Relaxed structures: KBi2

In KBi2, every K atom was replaced by Na, Rb or Cs. Each began in the structure of KBi2, and the atoms and the lattice relaxed within its symmetry.

KBi2 (Fd-3m), relaxed in PBEsol (VASP):
{"group": "Fd-3m", "origin": 2, "cell": {"a": 9.451}, "sites": [["Bi", "16c", 0, 0, 0], ["K", "8b", 0.125, 0.125, 0.625]]}

KBi2 (Fd-3m), relaxed in TPSS (VASP):
{"group": "Fd-3m", "origin": 2, "cell": {"a": 9.573}, "sites": [["Bi", "16c", 0, 0, 0], ["K", "8b", 0.125, 0.125, 0.625]]}

KBi2 (Fd-3m), relaxed in LDA (SIESTA):
{"group": "Fd-3m", "origin": 2, "cell": {"a": 9.404}, "sites": [["Bi", "16c", 0, 0, 0], ["K", "8b", 0.125, 0.125, 0.625]]}

NaBi2 (Fd-3m), relaxed in PBE (ABINIT):
{"group": "Fd-3m", "origin": 2, "cell": {"a": 9.445}, "sites": [["Bi", "16c", 0, 0, 0], ["Na", "8b", 0.125, 0.125, 0.625]]}

NaBi2 (Fd-3m), relaxed in TPSS (VASP):
{"group": "Fd-3m", "origin": 2, "cell": {"a": 9.399}, "sites": [["Bi", "16c", 0, 0, 0], ["Na", "8b", 0.125, 0.125, 0.625]]}

NaBi2 (Fd-3m), relaxed in LDA (SIESTA):
{"group": "Fd-3m", "origin": 2, "cell": {"a": 9.268}, "sites": [["Bi", "16c", 0, 0, 0], ["Na", "8b", 0.125, 0.125, 0.625]]}

RbBi2 (Fd-3m), relaxed in PBEsol (VASP):
{"group": "Fd-3m", "origin": 2, "cell": {"a": 9.534}, "sites": [["Bi", "16c", 0, 0, 0], ["Rb", "8b", 0.125, 0.125, 0.625]]}

RbBi2 (Fd-3m), relaxed in LDA (SIESTA):
{"group": "Fd-3m", "origin": 2, "cell": {"a": 9.492}, "sites": [["Bi", "16c", 0, 0, 0], ["Rb", "8b", 0.125, 0.125, 0.625]]}

CsBi2 (Fd-3m), relaxed in LDA (SIESTA):
{"group": "Fd-3m", "origin": 2, "cell": {"a": 9.605}, "sites": [["Bi", "16c", 0, 0, 0], ["Cs", "8b", 0.125, 0.125, 0.625]]}

RbBi2 (Fd-3m), held on the lattice of KBi2, relaxed in PBEsol (VASP):
{"group": "Fd-3m", "origin": 2, "cell": {"a": 9.451}, "sites": [["Bi", "16c", 0, 0, 0], ["Rb", "8b", 0.125, 0.125, 0.625]]}

RbBi2 (Fd-3m), held on the lattice of KBi2, relaxed in LDA (SIESTA):
{"group": "Fd-3m", "origin": 2, "cell": {"a": 9.404}, "sites": [["Bi", "16c", 0, 0, 0], ["Rb", "8b", 0.125, 0.125, 0.625]]}
